Relaxed structures: MgZnAl4O8

In MgZnAl4O8, every Zn atom was replaced by Cu, Cd or Sn. Each began in the structure of MgZnAl4O8, and the atoms and the lattice relaxed within its symmetry.

MgCuAl4O8 (F-43m), spin-polarized, relaxed in PBE (VASP):
{"group": "F-43m", "cell": {"a": 8.169}, "sites": [["Al", "16e", 0.1261, 0.1261, 0.8739], ["Cu", "4c", 0.25, 0.25, 0.25], ["Mg", "4b", 0, 0, 0.5], ["O", "16e", 0.1104, 0.1104, 0.1104], ["O", "16e", 0.1387, 0.1387, 0.6387]]}

MgCdAl4O8 (F-43m), held on the lattice of MgZnAl4O8, relaxed in PBE (VASP):
{"group": "F-43m", "cell": {"a": 8.172}, "sites": [["Al", "16e", 0.1253, 0.1253, 0.8747], ["Cd", "4c", 0.25, 0.25, 0.25], ["Mg", "4b", 0, 0, 0.5], ["O", "16e", 0.1051, 0.1051, 0.1051], ["O", "16e", 0.1385, 0.1385, 0.6385]]}
